Relaxed structures: SiC

Biaxial strain was applied to SiC in the (0001) plane. Positive strain is tensile. The atoms and the rest of the lattice relaxed, so that the only stress is the imposed one.

SiC (R3m), -1.6% biaxial strain in the (0001) plane, relaxed in PBEsol (VASP):
{"group": "R3m", "cell": {"a": 3.031, "c": 53.079}, "sites": [["C", "3a", 0, 0, 0.0356], ["C", "3a", 0, 0, 0.226], ["C", "3a", 0, 0, 0.3213], ["C", "3a", 0, 0, 0.4643], ["C", "3a", 0, 0, 0.6071], ["C", "3a", 0, 0, 0.7498], ["C", "3a", 0, 0, 0.8451], ["Si", "3a", 0, 0, 0.0001], ["Si", "3a", 0, 0, 0.1905], ["Si", "3a", 0, 0, 0.2858], ["Si", "3a", 0, 0, 0.4287], ["Si", "3a", 0, 0, 0.5715], ["Si", "3a", 0, 0, 0.7143], ["Si", "3a", 0, 0, 0.8096]]}

SiC (R3m), -0.8% biaxial strain in the (0001) plane, relaxed in PBEsol (VASP):
{"group": "R3m", "cell": {"a": 3.056, "c": 52.985}, "sites": [["C", "3a", 0, 0, 0.0357], ["C", "3a", 0, 0, 0.2261], ["C", "3a", 0, 0, 0.3214], ["C", "3a", 0, 0, 0.4643], ["C", "3a", 0, 0, 0.6072], ["C", "3a", 0, 0, 0.7499], ["C", "3a", 0, 0, 0.8452], ["Si", "3a", 0, 0, 0], ["Si", "3a", 0, 0, 0.1905], ["Si", "3a", 0, 0, 0.2858], ["Si", "3a", 0, 0, 0.4286], ["Si", "3a", 0, 0, 0.5715], ["Si", "3a", 0, 0, 0.7143], ["Si", "3a", 0, 0, 0.8096]]}

SiC (R3m), +0.8% biaxial strain in the (0001) plane, relaxed in PBEsol (VASP):
{"group": "R3m", "cell": {"a": 3.105, "c": 52.806}, "sites": [["C", "3a", 0, 0, 0.0358], ["C", "3a", 0, 0, 0.2262], ["C", "3a", 0, 0, 0.3215], ["C", "3a", 0, 0, 0.4644], ["C", "3a", 0, 0, 0.6073], ["C", "3a", 0, 0, 0.75], ["C", "3a", 0, 0, 0.8453], ["Si", "3a", 0, 0, 0.1904], ["Si", "3a", 0, 0, 0.2857], ["Si", "3a", 0, 0, 0.4285], ["Si", "3a", 0, 0, 0.5714], ["Si", "3a", 0, 0, 0.7142], ["Si", "3a", 0, 0, 0.8095], ["Si", "3a", 0, 0, 0.9999]]}

SiC (R3m), +1.6% biaxial strain in the (0001) plane, relaxed in PBEsol (VASP):
{"group": "R3m", "cell": {"a": 3.13, "c": 52.722}, "sites": [["C", "3a", 0, 0, 0.0358], ["C", "3a", 0, 0, 0.2262], ["C", "3a", 0, 0, 0.3215], ["C", "3a", 0, 0, 0.4645], ["C", "3a", 0, 0, 0.6073], ["C", "3a", 0, 0, 0.75], ["C", "3a", 0, 0, 0.8453], ["Si", "3a", 0, 0, 0.1903], ["Si", "3a", 0, 0, 0.2856], ["Si", "3a", 0, 0, 0.4285], ["Si", "3a", 0, 0, 0.5713], ["Si", "3a", 0, 0, 0.7141], ["Si", "3a", 0, 0, 0.8094], ["Si", "3a", 0, 0, 0.9999]]}

SiC (R3m), +1.6% biaxial strain in the (0001) plane, other dimensions held, relaxed in PBEsol (VASP):
{"group": "R3m", "cell": {"a": 3.13, "c": 52.894}, "sites": [["C", "3a", 0, 0, 0.0358], ["C", "3a", 0, 0, 0.2262], ["C", "3a", 0, 0, 0.3215], ["C", "3a", 0, 0, 0.4644], ["C", "3a", 0, 0, 0.6073], ["C", "3a", 0, 0, 0.75], ["C", "3a", 0, 0, 0.8453], ["Si", "3a", 0, 0, 0.1904], ["Si", "3a", 0, 0, 0.2857], ["Si", "3a", 0, 0, 0.4285], ["Si", "3a", 0, 0, 0.5714], ["Si", "3a", 0, 0, 0.7142], ["Si", "3a", 0, 0, 0.8095], ["Si", "3a", 0, 0, 0.9999]]}
